Relaxed structures: ErIrSi3

Superlattices of ErIrSi3 and ErIrGe3 were built with (100) interfaces. Each has n planes of Si and then n of Ge, and n was varied. Each stands free: its atoms and lattice relaxed, so the two kinds of layer share one in-plane lattice. The two pure crystals are given unstrained, in the same structure.

ErIrSi3 (I4mm), spin-polarized, relaxed in BEEF-vdW (VASP):
{"group": "I4mm", "cell": {"a": 4.181, "c": 9.864}, "sites": [["Er", "2a", 0, 0, 0.0005], ["Ir", "2a", 0, 0, 0.6531], ["Si", "2a", 0, 0, 0.4149], ["Si", "4b", 0, 0.5, 0.2669]]}

ErIrGe3 (I4mm), spin-polarized, relaxed in BEEF-vdW (VASP):
{"group": "I4mm", "cell": {"a": 4.423, "c": 10.146}, "sites": [["Er", "2a", 0, 0, 0.0013], ["Ge", "2a", 0, 0, 0.4193], ["Ge", "4b", 0, 0.5, 0.2633], ["Ir", "2a", 0, 0, 0.6551]]}

ErIrGe3 (I4mm), spin-polarized, relaxed in r2SCAN (VASP):
{"group": "I4mm", "cell": {"a": 4.36, "c": 10.039}, "sites": [["Er", "2a", 0, 0, 0.9989], ["Ge", "2a", 0, 0, 0.4203], ["Ge", "4b", 0, 0.5, 0.2636], ["Ir", "2a", 0, 0, 0.6559]]}
